Relaxed structures: Sn3GeO8

In Sn3GeO8, every Ge atom was replaced by Si or Hf. Each began in the structure of Sn3GeO8, and the atoms and the lattice relaxed within its symmetry.

Sn3GeO8 (P2), relaxed in PBE (CP2K):
{"group": "P2", "cell": {"a": 4.729, "b": 5.758, "c": 5.228, "beta": 91.36}, "sites": [["Ge", "1d", 0.5, 0.3356, 0.5], ["O", "2e", 0.2239, 0.8953, 0.8336], ["O", "2e", 0.2506, 0.1163, 0.3366], ["O", "2e", 0.2731, 0.5926, 0.3308], ["O", "2e", 0.2756, 0.3924, 0.8048], ["Sn", "1a", 0, 0.1795, 0], ["Sn", "1b", 0, 0.8291, 0.5], ["Sn", "1c", 0.5, 0.6627, 0]]}

Sn3SiO8 (P2), relaxed in PBE (CP2K):
{"group": "P2", "cell": {"a": 4.654, "b": 5.689, "c": 5.137, "beta": 92.05}, "sites": [["O", "2e", 0.221, 0.8943, 0.8386], ["O", "2e", 0.2625, 0.1288, 0.3453], ["O", "2e", 0.2776, 0.5844, 0.3368], ["O", "2e", 0.284, 0.3867, 0.7898], ["Si", "1d", 0.5, 0.3394, 0.5], ["Sn", "1a", 0, 0.1857, 0], ["Sn", "1b", 0, 0.8294, 0.5], ["Sn", "1c", 0.5, 0.657, 0]]}

Sn3HfO8 (P2), relaxed in PBEsol (VASP):
{"group": "P2", "cell": {"a": 4.808, "b": 5.728, "c": 5.227, "beta": 90.76}, "sites": [["Hf", "1d", 0.5, 0.6792, 0.5], ["O", "2e", 0.2236, 0.8923, 0.6724], ["O", "2e", 0.2351, 0.102, 0.1758], ["O", "2e", 0.2718, 0.6042, 0.1728], ["O", "2e", 0.2732, 0.3955, 0.6695], ["Sn", "1a", 0, 0.8311, 0], ["Sn", "1b", 0, 0.172, 0.5], ["Sn", "1c", 0.5, 0.3298, 0]]}

Sn3HfO8 (P2), relaxed in PBE (CP2K):
{"group": "P2", "cell": {"a": 4.87, "b": 5.823, "c": 5.303, "beta": 90.55}, "sites": [["Hf", "1d", 0.5, 0.6806, 0.5], ["O", "2e", 0.226, 0.8911, 0.6721], ["O", "2e", 0.2345, 0.101, 0.1764], ["O", "2e", 0.2733, 0.6045, 0.1774], ["O", "2e", 0.2739, 0.3982, 0.6697], ["Sn", "1a", 0, 0.8267, 0], ["Sn", "1b", 0, 0.1754, 0.5], ["Sn", "1c", 0.5, 0.3278, 0]]}

Sn3SiO8 (P2), held on the lattice of Sn3GeO8, relaxed in PBEsol (VASP):
{"group": "P2", "cell": {"a": 4.65, "b": 5.653, "c": 5.14, "beta": 91.31}, "sites": [["O", "2e", 0.2199, 0.8905, 0.8391], ["O", "2e", 0.2574, 0.1313, 0.3463], ["O", "2e", 0.2798, 0.5893, 0.3401], ["O", "2e", 0.2863, 0.3829, 0.7939], ["Si", "1d", 0.5, 0.3432, 0.5], ["Sn", "1a", 0, 0.1793, 0], ["Sn", "1b", 0, 0.8367, 0.5], ["Sn", "1c", 0.5, 0.6531, 0]]}

Sn3SiO8 (P2), held on the lattice of Sn3GeO8, relaxed in PBE (CP2K):
{"group": "P2", "cell": {"a": 4.729, "b": 5.759, "c": 5.227, "beta": 91.36}, "sites": [["O", "2e", 0.2185, 0.8911, 0.8377], ["O", "2e", 0.261, 0.1318, 0.346], ["O", "2e", 0.2808, 0.5868, 0.3386], ["O", "2e", 0.2863, 0.3856, 0.7912], ["Si", "1d", 0.5, 0.3404, 0.5], ["Sn", "1a", 0, 0.1824, 0], ["Sn", "1b", 0, 0.8309, 0.5], ["Sn", "1c", 0.5, 0.6556, 0]]}
